Relaxed structures: TiB

Films of TiB with (110) faces were cut to different thicknesses. Each has the bulk's composition, and bare surfaces. The in-plane lattice was held at the bulk's, and all atoms relaxed.

The (110) surface of TiB (Pnma), 4.1 Å film, relaxed in r2SCAN (VASP):
12
Lattice="6.8295 0 0 0 4.5621 0 0 0 16.9051" pbc="T T F"
B 2.605 0.637 6.755
Ti 3.39 2.765 6.914
Ti 0.785 1.709 7.356
B 1.603 4.154 7.671
B 5.326 1.852 7.957
Ti 6.066 4.001 8.138
Ti 3.487 0.561 8.767
B 4.228 2.71 8.948
B 1.122 0.408 9.234
Ti 1.94 2.853 9.549
Ti 6.164 1.797 9.991
B 0.12 3.925 10.15

The (110) surface of TiB (Pnma), 4.1 Å film, relaxed in PBEsol (VASP):
12
Lattice="6.777 0 0 0 4.5267 0 0 0 16.9051" pbc="T T F"
B 2.606 0.631 6.777
Ti 3.368 2.76 6.926
Ti 0.784 1.705 7.358
B 1.599 4.115 7.689
B 5.277 1.828 7.954
Ti 6.013 3.974 8.116
Ti 3.468 0.553 8.79
B 4.203 2.699 8.951
B 1.104 0.412 9.216
Ti 1.919 2.821 9.547
Ti 6.112 1.767 9.98
B 0.097 3.896 10.128

The (110) surface of TiB (Pnma), 5.4 Å film, relaxed in r2SCAN (VASP):
16
Lattice="6.8295 0 0 0 4.5621 0 0 0 18.2615" pbc="T T F"
B 2.525 0.625 6.719
Ti 3.388 2.716 6.907
Ti 0.728 1.727 7.334
B 1.568 4.109 7.64
B 5.315 1.858 7.912
Ti 6.073 3.989 8.284
Ti 3.498 0.517 8.701
B 4.278 2.707 9.04
B 1.177 0.426 9.221
Ti 1.957 2.798 9.56
Ti 6.212 1.708 9.978
B 0.14 4.139 10.35
B 3.887 1.828 10.621
Ti 4.727 4.008 10.927
Ti 2.067 0.435 11.354
B 2.93 2.906 11.542

The (110) surface of TiB (Pnma), 5.4 Å film, relaxed in PBEsol (VASP):
16
Lattice="6.777 0 0 0 4.5267 0 0 0 18.2615" pbc="T T F"
B 2.523 0.617 6.734
Ti 3.367 2.713 6.924
Ti 0.726 1.715 7.341
B 1.564 4.071 7.66
B 5.275 1.832 7.927
Ti 6.023 3.96 8.276
Ti 3.476 0.509 8.71
B 4.244 2.689 9.046
B 1.169 0.426 9.215
Ti 1.937 2.772 9.551
Ti 6.166 1.696 9.986
B 0.138 4.096 10.334
B 3.849 1.808 10.602
Ti 4.687 3.979 10.921
Ti 2.045 0.45 11.338
B 2.89 2.88 11.527

The (110) surface of TiB (Pnma), 6.8 Å film, relaxed in r2SCAN (VASP):
20
Lattice="6.8295 0 0 0 4.5621 0 0 0 19.6178" pbc="T T F"
B 2.5 0.657 6.724
Ti 3.387 2.74 6.892
Ti 0.711 1.75 7.348
B 1.552 4.115 7.649
B 5.306 1.875 7.884
Ti 6.067 4.011 8.274
Ti 3.48 0.533 8.687
B 4.276 2.737 9.017
B 1.186 0.438 9.201
Ti 1.974 2.839 9.622
Ti 6.211 1.723 9.995
B 0.17 4.124 10.417
B 3.91 1.825 10.601
Ti 4.705 4.029 10.931
Ti 2.118 0.551 11.344
B 2.879 2.688 11.734
B 6.634 0.448 11.969
Ti 0.645 2.812 12.27
Ti 4.798 1.822 12.726
B 5.685 3.905 12.894

The (110) surface of TiB (Pnma), 6.8 Å film, relaxed in PBEsol (VASP):
20
Lattice="6.777 0 0 0 4.5267 0 0 0 19.6178" pbc="T T F"
B 2.503 0.64 6.738
Ti 3.368 2.74 6.911
Ti 0.719 1.737 7.358
B 1.551 4.078 7.675
B 5.267 1.85 7.902
Ti 6.023 3.982 8.269
Ti 3.46 0.528 8.696
B 4.242 2.718 9.026
B 1.179 0.44 9.208
Ti 1.958 2.814 9.62
Ti 6.164 1.713 9.998
B 0.166 4.086 10.41
B 3.881 1.809 10.592
Ti 4.663 3.999 10.921
Ti 2.099 0.545 11.348
B 2.856 2.677 11.716
B 6.571 0.449 11.943
Ti 0.626 2.79 12.26
Ti 4.755 1.787 12.707
B 5.619 3.886 12.879

The (110) surface of TiB (Pnma), 8.1 Å film, relaxed in r2SCAN (VASP):
24
Lattice="6.8295 0 0 0 4.5621 0 0 0 20.9742" pbc="T T F"
B 2.525 0.603 6.71
Ti 3.386 2.728 6.895
Ti 0.737 1.727 7.327
B 1.559 4.098 7.659
B 5.309 1.868 7.884
Ti 6.072 4.004 8.255
Ti 3.481 0.533 8.699
B 4.275 2.732 9.025
B 1.177 0.428 9.191
Ti 1.976 2.834 9.605
Ti 6.199 1.718 9.987
B 0.166 4.102 10.394
B 3.92 1.821 10.58
Ti 4.717 3.999 10.988
Ti 2.111 0.552 11.369
B 2.909 2.709 11.783
B 6.641 0.451 11.949
Ti 0.606 2.814 12.275
Ti 4.844 1.723 12.719
B 5.607 4.149 13.09
B 2.528 1.817 13.315
Ti 3.35 4.008 13.647
Ti 0.7 0.447 14.079
B 1.561 2.884 14.264

The (110) surface of TiB (Pnma), 8.1 Å film, relaxed in PBEsol (VASP):
24
Lattice="6.777 0 0 0 4.5267 0 0 0 20.9742" pbc="T T F"
B 2.524 0.596 6.731
Ti 3.368 2.726 6.919
Ti 0.74 1.717 7.344
B 1.56 4.062 7.686
B 5.269 1.844 7.906
Ti 6.028 3.973 8.256
Ti 3.463 0.526 8.711
B 4.242 2.712 9.039
B 1.173 0.43 9.199
Ti 1.963 2.806 9.607
Ti 6.154 1.704 9.988
B 0.163 4.065 10.391
B 3.892 1.802 10.583
Ti 4.678 3.967 10.986
Ti 2.092 0.543 11.367
B 2.882 2.693 11.775
B 6.59 0.449 11.935
Ti 0.592 2.789 12.263
Ti 4.803 1.71 12.718
B 5.563 4.108 13.068
B 2.495 1.799 13.289
Ti 3.315 3.98 13.63
Ti 0.687 0.462 14.055
B 1.531 2.86 14.243
